Crystal record: Sn3CdS4 (P-43m)

Sn3CdS4 was modelled from Pb3ZnS4 (P-43m; itself made from Cd3ZnSe4 by substitution) by replacing Zn by Cd, then replacing Pb by Sn.

How was it computed?
We optimised the atoms and lattice with plane-wave r2SCAN in VASP, keeping the symmetry. We then ran G0W0@HSE06 (VASP) on the result. For comparison we relaxed it with PBEsol (VASP).

Computing times, on virtual CPUs of a shared Intel Xeon server
Method | k-points | One run
r2SCAN (VASP) | 4×4×4 | 2.1 min on 1 CPU
PBEsol (VASP) | 4×4×4 | 46 s on 1 CPU
TASK (VASP) | 4×4×4 | 1.9 min on 1 CPU
r2SCAN+rVV10 (VASP) | 4×4×4 | 3.5 min on 1 CPU
HSE06 (VASP) | 3×3×3 | 54 s on 12 CPUs
G0W0@HSE06 (VASP) | 2×2×2 | 12 min on 16 CPUs
G0W0+BSE (VASP) | 5×5×5 | 17 min on 16 CPUs
One run is the wall time to compute the 8-atom cell from scratch, at fixed geometry with those k-points, plus any analysis of its bands, orbitals and charges, which differs between methods. The time of a method with +BSE in its name includes its semilocal bands and screening, but not the run whose gap it borrows.

A machine-learned potential finds that this structure, once disturbed, distorts and gains at least 156 meV per atom. The G0W0@HSE06 gap is rough, as its basis and k-mesh aren't fully converged. The formation energy's elemental references include the S8 molecule. Optical values are for the mean permittivity over polarisations, from direct transitions, broadened by 0.1 eV or more, and lack excitons, local fields and phonons. They have a k-mesh of their own (10×10×10), which can leave them a few per cent off. For G0W0@HSE06 they come from the transitions of r2SCAN, all moved by the difference between the direct gaps, which can jump by a few tenths of an eV where that gap changes its k-point or its bands. The onset of absorption is not the band gap. In tests on known crystals, it was typically 23% too low in PBEsol and 8% too low in r2SCAN.

Where are the atoms?
data_Sn3CdS4
_symmetry_space_group_name_H-M 'P-43m'
_symmetry_Int_Tables_number 215
_cell_length_a 6.336
_cell_length_b 6.336
_cell_length_c 6.336
_cell_angle_alpha 90
_cell_angle_beta 90
_cell_angle_gamma 90
loop_
_atom_site_label
_atom_site_fract_x
_atom_site_fract_y
_atom_site_fract_z
S1 0.2354 0.2354 0.2354
Cd1 0 0 0
Sn1 0 0.5 0.5

What does the calculation predict?
Band gap (eV): r2SCAN gives 0.34, G0W0@HSE06 gives 0.99, PBEsol gives 0.03
Formation energy (eV/atom): r2SCAN gives −0.238, PBEsol gives −0.212
Volume per atom (Å³): r2SCAN gives 31.79, PBEsol gives 30.98
Onset of strong absorption (10 per μm), in eV: r2SCAN gives 1.72, G0W0@HSE06 gives 1.99, PBEsol gives 1.46

In r2SCAN the gap is indirect; the valence edge is mainly S p and Sn s; the conduction edge is mainly Cd s and Sn p.

What is known of its stability?
At 0 K, PBEsol finds it unstable against strain.